Trigonal Y3Au2 from first principles

This crystal was derived from Y3Rh2 (P-3m1) by replacing Rh by Au.

Method
Structure relaxed by r2SCAN in our DFT code. Relaxed separately: the hybrid HSE06 (our DFT code).

Computing times, on virtual CPUs of a shared AMD EPYC server
Method | k-points | One run
r2SCAN (our DFT code) | 9×9×6 | 34 s on 1 CPU
r2SCAN (VASP) | 9×9×6 | not given
r2SCAN+D3(BJ)-ATM (our DFT code) | 9×9×6 | 70 s on 1 CPU
HSE06 (our DFT code) | 7×7×5 | 61 s on 4 CPUs
HSE12s+SOC (our DFT code) | 7×7×5 | 78 s on 16 CPUs
One run is the wall time to compute the 5-atom cell from scratch, at fixed geometry with those k-points, plus any analysis of its bands, orbitals and charges, which differs between methods.

The plasma energy is the unscreened one, from the bands' slopes on the Fermi surface, which was sampled on a fine grid of its own, and not on the k-mesh. It is not the plasmon's energy, which is shifted by transitions between bands. Among metals that have been measured, Drude fits to optical data mostly come within 10% of such values for simple and noble metals. They are up to about 40% lower for transition metals and their compounds, and lower still for strongly correlated ones. The mean over directions is a root mean square. Spin-orbit coupling can matter with Au: in tests on metals with 5d elements, it lowered the plasma energy by 5% typically and 17% at most. The product ρλ of resistivity and mean free path follows from the Fermi surface alone, which was sampled on a fine grid of its own, and not on the k-mesh. It assumes one mean free path λ for all electrons, and gives neither ρ nor λ by itself. The smaller it is, the less resistivity a thin film's or wire's surfaces add. As a guide to real films it is rough: among metals that have been measured, fits to resistivity against thickness match it for some, and are larger for most, at times tenfold. The mean over directions is a harmonic one. Spin-orbit coupling can matter with Au: in tests on W and Pt, it raised ρλ by 10 to 25%. HSE06 tends to make a metal's bands too wide and its moments too large, so a GGA is often nearer to measurement.

Structure
{"space_group": "P-3m1 (No. 164)", "abc_angstrom": [5.001, 5.001, 6.158], "angles": [90, 90, 120], "sites": [["Y", "1a", 0, 0, 0], ["Y", "2d", 0.3333, 0.6667, 0.3327], ["Au", "2d", 0.6667, 0.3333, 0.1861]]}

Properties
Property | r2SCAN | HSE06
Formation energy (eV/atom) | −0.705 | −0.663
Volume per atom (Å³) | 26.68 | 26.81
Drude plasma energy (mean over directions), in eV | 3.19 | n/a
Resistivity times mean free path, ρλ (mean over directions), in 10⁻¹⁶ Ω m² | 18.0 | n/a

It has no band gap in r2SCAN. It has none in HSE06 or HSE12s+SOC either. Local-orbital LDA in the program SIESTA disagrees on the volume per atom, giving 24.60 Å³. r2SCAN-L in the program VASP has no result, as it failed a test of convergence.

Stability
At 0 K, PBEsol in our DFT code finds an imaginary vibration in a supercell of 90 atoms, which may only come from too few k-points, though HSE06 finds no imaginary vibration at the zone centre.